Computed properties of Ni5Si2 (Cccm)

The starting structure is a calculated one from the Alexandria database (agm005531215).

r2SCAN: meta-GGA DFT (our DFT code), gave the structure
HSE06: hybrid DFT (our DFT code), at the r2SCAN geometry
PBEsol: plane-wave DFT (our DFT code), relaxed for itself
PET-OMat-S: machine-learned potential, relaxed for itself

Computing times, on virtual CPUs of a shared AMD EPYC server
Method | k-points | One run
r2SCAN (our DFT code) | 6×6×7 | 92 s on 1 CPU
r2SCAN (VASP) | 6×6×7 | not given
PBEsol (our DFT code) | 6×6×7 | 71 s on 1 CPU
r2SCAN-L (VASP) | 6×6×7 | not given
r2SCAN+rVV10 (our DFT code) | 6×6×7 | 57 s on 1 CPU
HSE06 (our DFT code) | 6×6×7 | 60 s on 8 CPUs
HSE03 (our DFT code) | 6×6×7 | 68 s on 8 CPUs
PET-OMat-S | n/a | under 1 s on 1 CPU
One run is the wall time to compute the 14-atom cell from scratch, at fixed geometry with those k-points, plus any analysis of its bands, orbitals and charges, which differs between methods.

The properties listed below are for a state with no moment on Ni. HSE06 tends to make a metal's bands too wide and its moments too large, so a GGA is often nearer to measurement. The density of states is a broadened average over interpolated bands, and can be 20% or more from the value at the Fermi level itself.

The crystal is orthorhombic (Cccm). Its primitive cell in extended XYZ format, in Å:
14
Lattice="2.8277 -5.5082 0 2.8277 5.5082 0 0 0 4.8662" pbc="T T T"
Si 4.149 1.288 2.433
Si 1.506 -1.288 2.433
Si 4.149 -1.288 0
Si 1.506 1.288 0
Ni 0 0 3.65
Ni 0 0 1.217
Ni 2.828 -2.985 3.65
Ni 2.828 2.985 1.217
Ni 2.828 2.985 3.65
Ni 2.828 -2.985 1.217
Ni 3.737 -1.027 2.433
Ni 1.919 1.027 2.433
Ni 3.737 1.027 0
Ni 1.919 -1.027 0

At 0 K, PBEsol finds no imaginary vibration at the zone centre.

Property | r2SCAN | HSE06 | PBEsol | PET-OMat-S
Formation energy (eV/atom) | −0.431 | n/a | −0.516 | −0.450
Volume per atom (Å³) | 10.83 | n/a | 10.78 | 11.11
Bulk modulus (GPa) | n/a | n/a | 222 | 199
Density of states within 0.4 eV of E_F (states/eV per atom) | 0.57 | 0.32 | 0.61 | n/a
Shear modulus (GPa) | n/a | n/a | 52 | 52
Debye temperature from elasticity (K) | n/a | n/a | 396 | 399
Highest phonon at Γ (cm⁻¹) | n/a | n/a | 421 | 412

It has no band gap in r2SCAN, and the states at the Fermi level are mainly Ni d. It has none in HSE06 or HSE03 either.